Relaxed structures: TaFeGe

Films of TaFeGe with (010) faces were cut to different thicknesses. Each has the bulk's composition, and bare surfaces. The in-plane lattice was held at the bulk's, and all atoms relaxed.

TaFeGe (Pnma), relaxed in PBEsol (GPAW):
{"group": "Pnma", "cell": {"a": 6.2, "b": 3.816, "c": 7.019}, "sites": [["Fe", "4c", 0.1447, 0.25, 0.4348], ["Ge", "4c", 0.2309, 0.75, 0.6126], ["Ta", "4c", 0.0147, 0.25, 0.8041]]}

The (010) surface of TaFeGe (Pnma), 3.8 Å film, spin-polarized, relaxed in PBEsol (GPAW):
12
Lattice="7.0192 0 0 0 6.2003 0 0 0 14.9083" pbc="T T F"
Ge 0.337 1.923 6.161
Ge 3.172 5.024 6.161
Fe 2.926 1.402 6.428
Fe 0.583 4.502 6.428
Ta 4.992 2.975 7.009
Ta 5.537 6.075 7.009
Ta 1.482 0.125 7.899
Ta 2.027 3.225 7.899
Fe 6.436 1.698 8.48
Fe 4.093 4.798 8.48
Ge 3.847 1.177 8.747
Ge 6.682 4.277 8.747

The (010) surface of TaFeGe (Pnma), 5.7 Å film, relaxed in PBEsol (GPAW):
18
Lattice="7.0192 0 0 0 6.2003 0 0 0 16.8166" pbc="T T F"
Ge 0.332 2.104 6.228
Ge 3.177 5.204 6.228
Fe 2.676 1.438 6.512
Fe 0.833 4.539 6.512
Ta 4.685 2.869 6.773
Ta 5.844 5.97 6.773
Ge 3.952 0.825 8.408
Fe 6.332 1.479 8.408
Ta 2.123 3.029 8.408
Ge 6.576 3.925 8.408
Fe 4.197 4.579 8.408
Ta 1.386 6.13 8.408
Ta 4.685 2.869 10.043
Ta 5.844 5.97 10.043
Fe 2.676 1.438 10.304
Fe 0.833 4.539 10.304
Ge 0.332 2.104 10.588
Ge 3.177 5.204 10.588

The (010) surface of TaFeGe (Pnma), 7.6 Å film, spin-polarized, relaxed in PBEsol (GPAW):
24
Lattice="7.0192 0 0 0 6.2003 0 0 0 18.7248" pbc="T T F"
Ge 0.511 1.76 6.205
Ge 2.998 4.86 6.205
Fe 2.988 1.139 6.472
Fe 0.522 4.24 6.472
Ta 5.426 0.083 6.659
Ta 5.103 3.183 6.659
Ta 2.041 3.083 8.172
Ta 1.468 6.183 8.172
Fe 6.517 2.282 8.376
Fe 4.012 5.382 8.376
Ge 4.235 1.531 8.527
Ge 6.293 4.631 8.527
Ge 0.726 1.569 10.197
Ge 2.784 4.669 10.197
Fe 3.008 0.818 10.348
Fe 0.502 3.918 10.348
Ta 5.551 0.017 10.553
Ta 4.978 3.117 10.553
Ta 1.916 3.017 12.066
Ta 1.593 6.117 12.066
Fe 6.498 1.961 12.253
Fe 4.031 5.061 12.253
Ge 4.021 1.341 12.52
Ge 6.508 4.441 12.52
